Relaxed structures: TiBi2FeO6

Biaxial strain was applied to TiBi2FeO6 in the (0001) plane. Positive strain is tensile. The atoms and the rest of the lattice relaxed, so that the only stress is the imposed one.

TiBi2FeO6 (R-3), spin-polarized, relaxed in PBEsol (VASP):
{"group": "R-3", "cell": {"a": 5.676, "c": 13.0}, "sites": [["Bi", "6c", 0, 0, 0.2647], ["Fe", "3a", 0, 0, 0], ["O", "18f", 0.0265, 0.4287, 0.2564], ["Ti", "3b", 0, 0, 0.5]]}

TiBi2FeO6 (R-3), -3% biaxial strain in the (0001) plane, spin-polarized, relaxed in r2SCAN (VASP):
{"group": "P-1", "cell": {"a": 5.502, "b": 5.505, "c": 5.508, "alpha": 60.66, "beta": 60.68, "gamma": 60.7}, "sites": [["Bi", "2i", 0.2677, 0.2673, 0.2677], ["Fe", "1a", 0, 0, 0], ["O", "2i", 0.1751, 0.3389, 0.7179], ["O", "2i", 0.2824, 0.8244, 0.6608], ["O", "2i", 0.3392, 0.7183, 0.1753], ["Ti", "1h", 0.5, 0.5, 0.5]]}

TiBi2FeO6 (R-3), -3% biaxial strain in the (0001) plane, spin-polarized, relaxed in PBEsol (VASP):
{"group": "R-3", "cell": {"a": 5.505, "c": 13.453}, "sites": [["Bi", "6c", 0, 0, 0.2663], ["Fe", "3a", 0, 0, 0], ["O", "18f", 0.0192, 0.5887, 0.2544], ["Ti", "3b", 0, 0, 0.5]]}

TiBi2FeO6 (R-3), -1.5% biaxial strain in the (0001) plane, spin-polarized, relaxed in r2SCAN (VASP):
{"group": "R-3", "cell": {"a": 5.648, "c": 13.247}, "sites": [["Bi", "6c", 0, 0, 0.268], ["Fe", "3a", 0, 0, 0], ["O", "18f", 0.0303, 0.4314, 0.2571], ["Ti", "3b", 0, 0, 0.5]]}

TiBi2FeO6 (R-3), -1.5% biaxial strain in the (0001) plane, spin-polarized, relaxed in PBEsol (VASP):
{"group": "R-3", "cell": {"a": 5.59, "c": 13.211}, "sites": [["Bi", "6c", 0, 0, 0.2654], ["Fe", "3a", 0, 0, 0], ["O", "18f", 0.0226, 0.4293, 0.2554], ["Ti", "3b", 0, 0, 0.5]]}

TiBi2FeO6 (R-3), +1.5% biaxial strain in the (0001) plane, spin-polarized, relaxed in r2SCAN (VASP):
{"group": "R-3", "cell": {"a": 5.82, "c": 13.012}, "sites": [["Bi", "6c", 0, 0, 0.2697], ["Fe", "3a", 0, 0, 0], ["O", "18f", 0.0375, 0.6046, 0.259], ["Ti", "3b", 0, 0, 0.5]]}

TiBi2FeO6 (R-3), +1.5% biaxial strain in the (0001) plane, spin-polarized, relaxed in PBEsol (VASP):
{"group": "R-3", "cell": {"a": 5.761, "c": 12.843}, "sites": [["Bi", "6c", 0, 0, 0.2647], ["Fe", "3a", 0, 0, 0], ["O", "18f", 0.0305, 0.6015, 0.2576], ["Ti", "3b", 0, 0, 0.5]]}

TiBi2FeO6 (R-3), +3% biaxial strain in the (0001) plane, spin-polarized, relaxed in r2SCAN (VASP):
{"group": "R-3", "cell": {"a": 5.906, "c": 12.931}, "sites": [["Bi", "6c", 0, 0, 0.2708], ["Fe", "3a", 0, 0, 0], ["O", "18f", 0.041, 0.6065, 0.2599], ["Ti", "3b", 0, 0, 0.5]]}

TiBi2FeO6 (R-3), +3% biaxial strain in the (0001) plane, spin-polarized, relaxed in PBEsol (VASP):
{"group": "R-3", "cell": {"a": 5.846, "c": 12.732}, "sites": [["Bi", "6c", 0, 0, 0.2655], ["Fe", "3a", 0, 0, 0], ["O", "18f", 0.0345, 0.4301, 0.2586], ["Ti", "3b", 0, 0, 0.5]]}

TiBi2FeO6 (R-3), +3% biaxial strain in the (0001) plane, other dimensions held, spin-polarized, relaxed in r2SCAN (VASP):
{"group": "R-3", "cell": {"a": 5.906, "c": 13.113}, "sites": [["Bi", "6c", 0, 0, 0.2733], ["Fe", "3a", 0, 0, 0], ["O", "18f", 0.0417, 0.6059, 0.2599], ["Ti", "3b", 0, 0, 0.5]]}

TiBi2FeO6 (R-3), +3% biaxial strain in the (0001) plane, other dimensions held, spin-polarized, relaxed in PBEsol (VASP):
{"group": "R-3", "cell": {"a": 5.846, "c": 13.001}, "sites": [["Bi", "6c", 0, 0, 0.2697], ["Fe", "3a", 0, 0, 0], ["O", "18f", 0.0358, 0.4324, 0.2588], ["Ti", "3b", 0, 0, 0.5]]}
